Ba8Pt3Pd2 (C2/m)

The starting structure is a calculated one from the Alexandria database (agm005645258).

Structure relaxed by r2SCAN in our DFT code. Also run on that structure: the hybrid HSE06 (our DFT code). Relaxed separately: PBEsol (our DFT code) and the machine-learned potential PET-OMAD-S.

Computing times, on virtual CPUs of a shared AMD EPYC server
Method | k-points | One run
r2SCAN (our DFT code) | 4×4×4 | 79 s on 2 CPUs
r2SCAN (VASP) | 4×4×4 | not given
PBEsol (our DFT code) | 4×4×4 | 83 s on 1 CPU
r2SCAN+rVV10+SOC (our DFT code) | 4×4×4 | 73 s on 6 CPUs
HISS (our DFT code) | 4×4×4 | 1.7 min on 8 CPUs
HSE06 (our DFT code) | 4×4×4 | 60 s on 8 CPUs
PET-OMAD-S | n/a | under 1 s on 1 CPU
One run is the wall time to compute the 13-atom cell from scratch, at fixed geometry with those k-points, plus any analysis of its bands, orbitals and charges, which differs between methods.

HSE06 tends to make a metal's bands too wide and its moments too large, so a GGA is often nearer to measurement. The density of states is a broadened average over interpolated bands, and can be 20% or more from the value at the Fermi level itself.

Property | r2SCAN | HSE06 | PBEsol | PET-OMAD-S
Formation energy (eV/atom) | −0.642 | n/a | −0.529 | −0.481
Volume per atom (Å³) | 40.64 | n/a | 38.13 | 38.88
Bulk modulus (GPa) | n/a | n/a | 25 | 26
Density of states within 0.4 eV of E_F (states/eV per atom) | 0.51 | 0.44 | 0.52 | n/a
Shear modulus (GPa) | n/a | n/a | 10 | 11
Debye temperature from elasticity (K) | n/a | n/a | 126 | 131
Highest phonon at Γ (cm⁻¹) | n/a | n/a | 118 | 142

It has no band gap in r2SCAN. It has none in HISS or HSE06 either.

At 0 K, PBEsol finds no imaginary vibration at the zone centre.

The crystal is monoclinic (C2/m). Its primitive cell in POSCAR format:
Ba8Pt3Pd2
1.0
7.4513 -4.5747 0.0034
7.4513 4.5747 0.0034
-0.0061 0 7.7491
Pd Ba Pt
2 8 3
Direct
0.2573 0.2573 0.9956
0.7427 0.7427 0.0044
0.1148 0.1148 0.3264
0.8852 0.8852 0.6736
0.387 0.387 0.6658
0.613 0.613 0.3342
0.8871 0.366 0.8342
0.1129 0.634 0.1658
0.634 0.1129 0.1658
0.366 0.8871 0.8342
0 0 0
0.7483 0.2517 0.5
0.2517 0.7483 0.5